Relaxed structures: LiVNCl

In LiVNCl, every Cl atom was replaced by Br or I. Each began in the structure of LiVNCl, and the atoms and the lattice relaxed within its symmetry.

LiVNCl (P-6m2), spin-polarized, unstable to distortion according to a learned potential, relaxed in PBE+D3(BJ) (VASP):
{"group": "P-6m2", "cell": {"a": 2.935, "c": 12.119}, "sites": [["Cl", "2i", "2/3", "1/3", 0.3593], ["Li", "2g", 0, 0, 0.1776], ["N", "2h", "1/3", "2/3", 0.0974], ["V", "1d", "1/3", "2/3", 0.5], ["V", "1e", "2/3", "1/3", 0]]}

LiVNBr (P-6m2), held on the lattice of LiVNCl, spin-polarized, relaxed in PBE+D3(BJ) (VASP):
{"group": "P-6m2", "cell": {"a": 2.935, "c": 12.114}, "sites": [["Br", "2i", "2/3", "1/3", 0.3495], ["Li", "2g", 0, 0, 0.173], ["N", "2h", "1/3", "2/3", 0.0969], ["V", "1d", "1/3", "2/3", 0.5], ["V", "1e", "2/3", "1/3", 0]]}
